Relaxed structures: C2Br3N

In C2Br3N at 1.5 GPa, every Br atom was replaced by F or Cl. Each began in the structure of C2Br3N, and the atoms and the lattice relaxed at 1.5 GPa within its symmetry.

C2Br3N (P21/c), at 1.5 GPa, relaxed in r2SCAN+rVV10+SOC:
{"group": "P2_1/c", "cell": {"a": 5.025, "b": 12.87, "c": 8.391, "beta": 90.85}, "sites": [["Br", "4e", 0.1543, 0.747, 0.2911], ["Br", "4e", 0.1634, 0.513, 0.6863], ["Br", "4e", 0.2582, 0.0919, 0.5616], ["C", "4e", 0.0573, 0.1298, 0.7497], ["C", "4e", 0.2385, 0.1479, 0.8808], ["N", "4e", 0.3789, 0.1571, 0.9901]]}

C2F3N (P21/c), at 1.5 GPa, relaxed in r2SCAN+rVV10+SOC:
{"group": "P2_1/c", "cell": {"a": 4.19, "b": 8.987, "c": 7.896, "beta": 91.91}, "sites": [["C", "4e", 0.151, 0.0543, 0.7421], ["C", "4e", 0.3381, 0.1382, 0.8725], ["F", "4e", 0.0318, 0.0466, 0.1834], ["F", "4e", 0.0373, 0.6452, 0.8483], ["F", "4e", 0.3452, 0.5159, 0.1397], ["N", "4e", 0.4835, 0.1981, 0.9778]]}

C2Cl3N (P21/c), at 1.5 GPa, relaxed in r2SCAN+D3(BJ):
{"group": "P2_1/c", "cell": {"a": 4.887, "b": 13.197, "c": 6.895, "beta": 94.08}, "sites": [["C", "4e", 0.2074, 0.6217, 0.7583], ["C", "4e", 0.3677, 0.6224, 0.5886], ["Cl", "4e", 0.0096, 0.5089, 0.7524], ["Cl", "4e", 0.0123, 0.2291, 0.7519], ["Cl", "4e", 0.4301, 0.6257, 0.9725], ["N", "4e", 0.4901, 0.6232, 0.4519]]}

C2Cl3N (P21/c), at 1.5 GPa, relaxed in rVV10:
{"group": "P2_1/c", "cell": {"a": 4.863, "b": 13.158, "c": 6.85, "beta": 93.73}, "sites": [["C", "4e", 0.2089, 0.6218, 0.7593], ["C", "4e", 0.3712, 0.6229, 0.5877], ["Cl", "4e", 0.0085, 0.5072, 0.7529], ["Cl", "4e", 0.0156, 0.2304, 0.7495], ["Cl", "4e", 0.4331, 0.6255, 0.9774], ["N", "4e", 0.4953, 0.6241, 0.4484]]}

C2Cl3N (P21/c), at 1.5 GPa, relaxed in r2SCAN+rVV10+SOC:
{"group": "P2_1/c", "cell": {"a": 4.855, "b": 13.117, "c": 6.867, "beta": 94.2}, "sites": [["C", "4e", 0.2078, 0.622, 0.759], ["C", "4e", 0.369, 0.6225, 0.5887], ["Cl", "4e", 0.0082, 0.5086, 0.7526], ["Cl", "4e", 0.0131, 0.2302, 0.7517], ["Cl", "4e", 0.4323, 0.6259, 0.9743], ["N", "4e", 0.4921, 0.6231, 0.4513]]}
